Relaxed structures: Mo2S3Te

Hydrostatic pressure was applied to Mo2S3Te. The atoms and the lattice relaxed at each pressure.

Mo2S3Te (Imm2), at 2 GPa, relaxed in PBE+D3(BJ) (VASP):
{"group": "Imm2", "cell": {"a": 3.209, "b": 25.025, "c": 5.517}, "sites": [["Mo", "2a", 0, 0, 0.3353], ["Mo", "2b", 0, 0.5, 0.3336], ["Mo", "4d", 0, 0.2495, 0.6652], ["S", "4d", 0, 0.0621, 0.6699], ["S", "4d", 0, 0.3106, 0.3334], ["S", "4d", 0, 0.4385, 0.6666], ["Te", "4d", 0, 0.1719, 0.3304]]}

Mo2S3Te (Imm2), at 4 GPa, relaxed in PBE+D3(BJ) (VASP):
{"group": "Imm2", "cell": {"a": 3.19, "b": 24.608, "c": 5.486}, "sites": [["Mo", "2a", 0, 0, 0.6665], ["Mo", "2b", 0, 0.5, 0.6644], ["Mo", "4d", 0, 0.2506, 0.3349], ["S", "4d", 0, 0.0625, 0.3337], ["S", "4d", 0, 0.188, 0.6665], ["S", "4d", 0, 0.4367, 0.3295], ["Te", "4d", 0, 0.3292, 0.67]]}

Mo2S3Te (Imm2), at 6 GPa, relaxed in PBE+D3(BJ) (VASP):
{"group": "Imm2", "cell": {"a": 3.172, "b": 24.296, "c": 5.456}, "sites": [["Mo", "2a", 0, 0, 0.6645], ["Mo", "2b", 0, 0.5, 0.6669], ["Mo", "4d", 0, 0.2493, 0.3346], ["S", "4d", 0, 0.0643, 0.3294], ["S", "4d", 0, 0.3131, 0.6659], ["S", "4d", 0, 0.4366, 0.3343], ["Te", "4d", 0, 0.17, 0.6701]]}
